Relaxed structures: Mg2Pd3Sb

Films of Mg2Pd3Sb with (10-10) faces were cut to different thicknesses. Each has the bulk's composition, and bare surfaces. Indices refer to the conventional cell of the ordered crystal (P-3m1). The in-plane lattice was held at the bulk's, and all atoms relaxed.

Mg2Pd3Sb (P-3m1), relaxed in PBEsol (VASP):
{"group": "P-3m1", "cell": {"a": 4.518, "c": 11.109}, "sites": [["Mg", "1a", 0, 0, 0], ["Mg", "1b", 0, 0, 0.5], ["Mg", "2d", "1/3", "2/3", 0.1614], ["Pd", "2c", 0, 0, 0.2487], ["Pd", "2d", "1/3", "2/3", 0.419], ["Pd", "2d", "1/3", "2/3", 0.9184], ["Sb", "2d", "1/3", "2/3", 0.6716]]}

The (10-10) surface of Mg2Pd3Sb (P-3m1), 3.9 Å film, relaxed in r2SCAN (VASP):
12
Lattice="4.5345 0 0 0 11.1775 0 0 0 15.6098" pbc="T T F"
Mg 0 1.902 6.47
Sb 0 7.452 6.462
Pd 0 4.633 6.717
Pd 0 10.174 6.826
Pd 2.267 8.352 7.65
Mg 2.267 0 7.805
Mg 2.267 5.589 7.805
Pd 2.267 2.825 7.959
Pd 0 1.003 8.784
Pd 0 6.544 8.893
Sb 0 3.726 9.148
Mg 0 9.275 9.14

The (10-10) surface of Mg2Pd3Sb (P-3m1), 3.9 Å film, relaxed in PBEsol (VASP):
12
Lattice="4.5179 0 0 0 11.1095 0 0 0 15.6098" pbc="T T F"
Mg 0 1.896 6.418
Sb 0 7.406 6.475
Pd 0 4.618 6.715
Pd 0 10.083 6.863
Pd 2.259 8.299 7.669
Mg 2.259 0 7.805
Mg 2.259 5.555 7.805
Pd 2.259 2.811 7.941
Pd 0 1.027 8.746
Pd 0 6.492 8.894
Sb 0 3.703 9.135
Mg 0 9.214 9.192

The (10-10) surface of Mg2Pd3Sb (P-3m1), 7.8 Å film, relaxed in r2SCAN (VASP):
24
Lattice="4.5345 0 0 0 11.1775 0 0 0 19.5245" pbc="T T F"
Sb 0 7.464 6.472
Mg 0 1.855 6.556
Pd 0 4.613 6.747
Pd 0 10.186 6.822
Mg 2.267 5.642 7.596
Pd 2.267 2.86 7.792
Pd 2.267 8.371 7.776
Mg 2.267 11.162 7.765
Pd 0 0.904 9.057
Pd 0 6.516 9.126
Sb 0 3.69 9.176
Mg 0 9.346 9.21
Mg 2.267 1.832 10.315
Sb 2.267 7.488 10.348
Pd 2.267 4.661 10.399
Pd 2.267 10.274 10.467
Pd 0 2.806 11.748
Pd 0 8.318 11.733
Mg 0 0.016 11.76
Mg 0 5.535 11.929
Pd 2.267 0.991 12.702
Pd 2.267 6.565 12.778
Mg 2.267 9.322 12.969
Sb 2.267 3.713 13.052

The (10-10) surface of Mg2Pd3Sb (P-3m1), 7.8 Å film, relaxed in PBEsol (VASP):
24
Lattice="4.5179 0 0 0 11.1095 0 0 0 19.5245" pbc="T T F"
Mg 0 1.853 6.544
Sb 0 7.423 6.499
Pd 0 4.599 6.761
Pd 0 10.112 6.837
Mg 2.259 5.611 7.609
Pd 2.259 2.862 7.8
Pd 2.259 8.335 7.779
Mg 2.259 11.102 7.764
Pd 0 0.901 9.051
Pd 0 6.469 9.135
Sb 0 3.667 9.182
Mg 0 9.289 9.223
Mg 2.259 1.821 10.302
Sb 2.259 7.443 10.343
Pd 2.259 4.641 10.39
Pd 2.259 10.209 10.474
Pd 0 2.774 11.745
Pd 0 8.248 11.725
Mg 0 0.008 11.761
Mg 0 5.498 11.915
Pd 2.259 0.998 12.688
Pd 2.259 6.511 12.763
Sb 2.259 3.687 13.025
Mg 2.259 9.256 12.98

The (10-10) surface of Mg2Pd3Sb (P-3m1), 11.7 Å film, relaxed in r2SCAN (VASP):
36
Lattice="4.5345 0 0 0 11.1775 0 0 0 23.4391" pbc="T T F"
Sb 0 7.46 6.424
Mg 0 1.832 6.548
Pd 0 4.623 6.693
Pd 0 10.167 6.823
Mg 2.267 5.642 7.561
Pd 2.267 2.83 7.769
Pd 2.267 8.335 7.808
Mg 2.267 11.138 7.779
Pd 0 0.87 9.071
Sb 0 3.667 9.107
Pd 0 6.507 9.066
Mg 0 9.306 9.191
Pd 2.267 4.707 10.291
Mg 2.267 1.787 10.356
Sb 2.267 7.479 10.435
Pd 2.267 10.248 10.46
Mg 0 0 11.72
Pd 0 2.748 11.669
Mg 0 5.589 11.72
Pd 0 8.429 11.77
Pd 2.267 0.93 12.979
Sb 2.267 3.698 13.004
Pd 2.267 6.471 13.148
Mg 2.267 9.39 13.083
Mg 0 1.871 14.248
Sb 0 7.51 14.332
Pd 0 4.67 14.373
Pd 0 10.308 14.368
Pd 2.267 2.843 15.631
Mg 2.267 0.039 15.66
Pd 2.267 8.348 15.671
Mg 2.267 5.536 15.878
Pd 0 1.011 16.616
Pd 0 6.555 16.746
Mg 0 9.345 16.891
Sb 0 3.717 17.016

The (10-10) surface of Mg2Pd3Sb (P-3m1), 11.7 Å film, relaxed in PBEsol (VASP):
36
Lattice="4.5179 0 0 0 11.1095 0 0 0 23.4391" pbc="T T F"
Mg 0 1.82 6.533
Sb 0 7.405 6.457
Pd 0 4.593 6.708
Pd 0 10.079 6.842
Mg 2.259 5.59 7.584
Pd 2.259 2.812 7.784
Pd 2.259 8.286 7.812
Mg 2.259 11.066 7.782
Pd 0 0.868 9.062
Sb 0 3.639 9.114
Pd 0 6.454 9.072
Mg 0 9.244 9.212
Pd 2.259 4.653 10.305
Mg 2.259 1.771 10.363
Sb 2.259 7.419 10.431
Pd 2.259 10.175 10.464
Mg 0 0 11.72
Pd 0 2.755 11.669
Mg 0 5.555 11.72
Pd 0 8.355 11.771
Pd 2.259 0.934 12.976
Sb 2.259 3.69 13.008
Pd 2.259 6.457 13.134
Mg 2.259 9.338 13.076
Mg 0 1.866 14.227
Sb 0 7.471 14.326
Pd 0 4.655 14.368
Pd 0 10.242 14.377
Pd 2.259 2.824 15.627
Mg 2.259 0.043 15.657
Pd 2.259 8.297 15.655
Mg 2.259 5.52 15.855
Pd 0 1.031 16.597
Pd 0 6.516 16.731
Mg 0 9.29 16.907
Sb 0 3.705 16.982
